CoPt2Si6 (P-3m1)

This crystal was built from CoNi2Si6 (P-3m1; itself made from NiSi2 by substitution) by replacing Ni by Pt.

Method
PBEsol: plane-wave DFT (VASP), gave the structure
MACE-MPA-0: machine-learned potential, relaxed for itself

Computing times, on virtual CPUs of a shared server
Method | k-points | One run
PBEsol (VASP) | 9×9×3 | not given
rSCAN (Quantum ESPRESSO) | 9×9×3 | 9.6 min on 2 CPUs
MACE-MPA-0 | n/a | under 1 s on 1 CPU
One run is the wall time to compute the 9-atom cell from scratch, at fixed geometry with those k-points, plus any analysis of its bands, orbitals and charges, which differs between methods.

The density of states is a broadened average over interpolated bands, and can be 20% or more from the value at the Fermi level itself. The properties listed below are for a state with no moment on Co.

Structure
data_CoPt2Si6
_symmetry_space_group_name_H-M 'P-3m1'
_symmetry_Int_Tables_number 164
_cell_length_a 3.924
_cell_length_b 3.924
_cell_length_c 9.927
_cell_angle_alpha 90
_cell_angle_beta 90
_cell_angle_gamma 120
loop_
_atom_site_label
_atom_site_fract_x
_atom_site_fract_y
_atom_site_fract_z
Si1 0.3333 0.6667 0.081
Si2 0 0 0.273
Si3 0.6667 0.3333 0.4303
Co1 0 0 0.5
Pt1 0.6667 0.3333 0.1715

Properties
Method | Formation energy (eV/atom) | Volume per atom (Å³) | Density of states at E_F (states/eV per atom)
PBEsol | −0.541 | 14.71 | 0.18
MACE-MPA-0 | −0.430 | 15.24 | n/a

It has no band gap in PBEsol.

Stability
At 0 K, MACE-MPA-0 finds almost no stiffness against one strain.